Hexagonal ZnAl2B6 from first principles

This crystal was built from MgAl2B6 (P6/mmm) by replacing Mg by Zn, then rearranging the Zn and Al atoms into a pattern of space group P63/mmc.

Method
We optimised the atoms and lattice with plane-wave r2SCAN in our DFT code, keeping the symmetry. For comparison we relaxed it with the machine-learned potential SevenNet-0 and TM (VASP).

Computing times, on virtual CPUs of a shared AMD EPYC server
Method | k-points | One run
r2SCAN (our DFT code) | 7×7×5 | 29 s on 1 CPU
r2SCAN (GPAW) | 7×7×5 | not given
TM (VASP) | 7×7×5 | not given
r2SCAN (our DFT code, second run) | 7×7×5 | 25 s on 1 CPU
HSE06 (our DFT code) | 7×7×5 | 81 s on 4 CPUs
HSE12s (our DFT code) | 7×7×5 | 89 s on 4 CPUs
SevenNet-0 | n/a | under 1 s on 1 CPU
One run is the wall time to compute the 18-atom cell from scratch, at fixed geometry with those k-points, plus any analysis of its bands, orbitals and charges, which differs between methods.

TM is Tao and Mo's meta-GGA, which comes from an expansion of the density matrix. The density of states is a broadened average over interpolated bands, and can be 20% or more from the value at the Fermi level itself.

Structure
data_ZnAl2B6
_symmetry_space_group_name_H-M 'P63/mmc'
_symmetry_Int_Tables_number 194
_cell_length_a 5.222
_cell_length_b 5.222
_cell_length_c 6.579
_cell_angle_alpha 90
_cell_angle_beta 90
_cell_angle_gamma 120
loop_
_atom_site_label
_atom_site_fract_x
_atom_site_fract_y
_atom_site_fract_z
B1 0 0.332 0
Zn1 0.6667 0.3333 0.25
Al1 0.3333 0.6667 0.25
Al2 0 0 0.25

Properties
Property | r2SCAN | SevenNet-0 | TM
Formation energy (eV/atom) | 0.051 | 0.096 | 0.003
Volume per atom (Å³) | 8.63 | 8.87 | 8.48
Density of states within 0.4 eV of E_F (states/eV per atom) | 0.10 | n/a | 0.12

It has no band gap in r2SCAN. It has none in HSE06 or HSE12s either.

Stability
At 0 K, SevenNet-0 finds it unstable, with imaginary vibration at the zone centre (down to 156i cm⁻¹). In r2SCAN another ordering, of space group P6/mmm, lies 10 meV/atom lower.